Relaxed structures: C

One point defect at a time was put into pure C: C vacancy (site 3 of 4); C vacancy (site 4 of 4); Li interstitial. The perfect cell has 32 atoms. Its lattice was held, and the atoms relaxed.

C (C2/m), relaxed in PBEsol (GPAW):
{"group": "C2/m", "cell": {"a": 9.133, "b": 2.509, "c": 4.126, "beta": 96.97}, "sites": [["C", "4i", 0.0572, 0, 0.8793], ["C", "4i", 0.0582, 0.5, 0.6534], ["C", "4i", 0.2142, 0, 0.0593], ["C", "4i", 0.2286, 0.5, 0.5852]]}

A neutral C vacancy (site 3 of 4) in C (C2/m), 32-atom cell, spin-polarized, relaxed in PBEsol (GPAW):
31
Lattice="4.0694 -1.2544 4.0918 4.5663 3.7633 -0.0039 -0.4969 5.0178 4.0957" pbc="T T T"
C 3.995 3.769 0.492
C 3.867 2.514 1.418
C 3.871 5.018 1.418
C 2.341 0.006 1.709
C 2.279 2.523 1.713
C 1.8 1.245 2.367
C 1.791 3.788 2.443
C 4.777 2.512 2.663
C 4.778 5.017 2.665
C 4.654 1.253 3.59
C 4.65 3.764 3.592
C 4.654 6.273 3.593
C 2.144 1.229 3.852
C 6.699 2.537 3.854
C 2.176 3.648 3.862
C 2.173 6.38 3.865
C 5.993 1.267 4.338
C 5.989 3.765 4.347
C 5.993 6.256 4.339
C 3.489 1.248 4.583
C 3.478 3.759 4.578
C 3.481 6.276 4.579
C 3.372 2.497 5.509
C 3.359 5.025 5.481
C 6.351 3.764 5.817
C 6.351 6.259 5.807
C 5.861 4.991 6.537
C 5.869 7.54 6.457
C 4.275 2.518 6.781
C 4.274 5.005 6.775
C 4.007 3.764 7.575

A neutral C vacancy (site 4 of 4) in C (C2/m), 32-atom cell, spin-polarized, relaxed in PBEsol (GPAW):
31
Lattice="4.0694 -1.2544 4.0918 4.5663 3.7633 -0.0039 -0.4969 5.0178 4.0957" pbc="T T T"
C 3.997 3.749 0.495
C 3.864 2.502 1.412
C 3.88 5.008 1.436
C 2.243 0.027 1.652
C 2.283 2.481 1.672
C 1.797 1.254 2.395
C 1.81 3.742 2.391
C 4.77 2.506 2.673
C 4.787 5.018 2.686
C 4.637 1.245 3.582
C 4.658 3.768 3.614
C 4.664 6.271 3.61
C 6.715 2.527 3.85
C 2.185 6.278 3.796
C 2.151 1.253 3.873
C 2.148 3.745 3.854
C 6.012 1.232 4.261
C 1.44 5.044 4.252
C 5.996 3.785 4.375
C 5.995 6.249 4.374
C 3.489 1.265 4.617
C 3.491 3.768 4.591
C 3.495 6.273 4.584
C 3.375 2.518 5.533
C 3.336 5.024 5.51
C 6.419 3.681 5.81
C 6.409 6.351 5.813
C 5.863 7.545 6.48
C 4.291 2.51 6.764
C 4.007 5.022 6.836
C 4.147 3.771 7.658

A neutral Li interstitial in C (C2/m), 32-atom cell, spin-polarized, relaxed in PBEsol (GPAW):
33
Lattice="4.0694 -1.2544 4.0918 4.5663 3.7633 -0.0039 -0.4969 5.0178 4.0957" pbc="T T T"
C 3.97 3.768 0.468
Li 0.892 1.251 1.094
C 3.893 2.537 1.385
C 3.722 5.025 1.477
C 2.354 2.521 1.698
C 2.124 1.255 2.418
C 1.784 3.752 2.378
C 4.78 2.531 2.644
C 4.478 5.016 2.76
C 4.64 1.268 3.579
C 4.62 3.762 3.571
C 4.626 6.262 3.591
C 2.146 1.258 3.841
C 6.706 2.519 3.825
C 2.15 3.751 3.833
C 2.169 6.271 3.823
C 6.025 1.271 4.307
C 5.961 3.774 4.29
C 1.472 5.001 4.315
C 5.986 6.265 4.307
C 3.457 1.266 4.618
C 3.496 3.727 4.58
C 3.5 6.288 4.585
C 3.351 2.504 5.52
C 3.41 4.99 5.475
C 6.258 3.762 5.744
C 1.872 5.009 5.795
C 6.33 6.272 5.77
C 5.847 5.022 6.466
C 5.88 7.534 6.47
C 4.286 5.019 6.748
C 4.266 2.489 6.763
C 4.161 3.76 7.669
